Relaxed structures: InGa5As6

The amount of Fe in InGa5As6 was varied, by putting it in place of one Ga atom (site 4 of 5) in cells of 24 and 12 atoms. In each cell the atoms and the lattice relaxed.

InGa5As6 (Cm), relaxed in PBE (VASP):
{"group": "Cm", "cell": {"a": 21.351, "b": 4.104, "c": 6.761, "beta": 90.01}, "sites": [["As", "2a", 0.0564, 0.5, 0.8714], ["As", "2a", 0.111, 0, 0.3714], ["As", "2a", 0.2219, 0, 0.8708], ["As", "2a", 0.2717, 0.5, 0.37], ["As", "2a", 0.3882, 0.5, 0.8941], ["As", "2a", 0.4511, 0, 0.3665], ["Ga", "2a", 0.0584, 0.5, 0.4999], ["Ga", "2a", 0.1113, 0, 0.9982], ["Ga", "2a", 0.2196, 0, 0.4985], ["Ga", "2a", 0.2757, 0.5, 0.0004], ["Ga", "2a", 0.4461, 0, 0.0007], ["In", "2a", 0.3884, 0.5, 0.5022]]}

InGa5As6 (Cm), relaxed in r2SCAN (VASP):
{"group": "Cm", "cell": {"a": 21.058, "b": 4.046, "c": 6.67, "beta": 90.01}, "sites": [["As", "2a", 0.0483, 0.5, 0.6336], ["As", "2a", 0.1121, 0, 0.1054], ["As", "2a", 0.2281, 0, 0.6304], ["As", "2a", 0.2786, 0.5, 0.1292], ["As", "2a", 0.3886, 0.5, 0.6286], ["As", "2a", 0.444, 0, 0.1288], ["Ga", "2a", 0.0543, 0.5, 0.999], ["Ga", "2a", 0.2246, 0, 0.0001], ["Ga", "2a", 0.28, 0.5, 0.5013], ["Ga", "2a", 0.3893, 0.5, 0.0015], ["Ga", "2a", 0.441, 0, 0.5003], ["In", "2a", 0.1112, 0, 0.4976]]}

Fe substituting for Ga (site 4 of 5) in InGa5As6 (Cm), 10% Fe, spin-polarized, relaxed in PBE (VASP):
24
Lattice="-0.0065 -4.0903 -6.7696 -0.0063 -4.0871 6.7676 -10.5912 2.0277 0.0003" pbc="T T T"
Ga -4.689 -4.099 -3.374
In -8.216 -2.055 -3.393
Ga -1.266 -2.032 -3.392
As -9.554 -4.114 -2.475
As -2.361 -4.09 -2.515
As -5.708 -1.987 -2.521
As -9.566 -0.004 -2.472
Ga -5.837 -6.12 -0.021
Ga -9.457 -4.104 0.001
Ga -2.388 -4.091 0.004
Ga -5.833 -2.071 -0.025
Ga -9.454 -0.011 0.002
Ga -2.365 -0.002 0.008
As -8.23 -6.147 0.725
As -8.222 -2.058 0.717
As -1.211 -6.131 0.867
As -4.708 -4.093 0.939
As -1.205 -2.051 0.873
As -4.713 -0.009 0.881
Fe -4.673 -4.102 3.364
In -8.193 -2.069 3.368
Ga -1.256 -2.06 3.382
As -2.446 -4.084 4.249
As -5.69 -2.121 4.254

Fe substituting for Ga (site 4 of 5) in InGa5As6 (Cm), 20% Fe, spin-polarized, relaxed in PBE (VASP):
12
Lattice="-0.0005 4.0897 0 -0.0094 0.0001 -6.7639 -10.5059 -2.0436 -0.0152" pbc="T T T"
Ga -9.379 0 -6.777
Ga -2.373 0.001 -6.754
As -8.155 2.045 -6.063
As -1.21 2.046 -5.893
As -4.689 -0.003 -5.815
Fe -4.676 0 -3.406
In -8.102 2.049 -3.411
Ga -1.276 2.048 -3.381
As -9.474 0.004 -2.488
As -2.45 0.003 -2.52
As -5.566 2.044 -2.546
Ga -5.756 2.041 -0.035
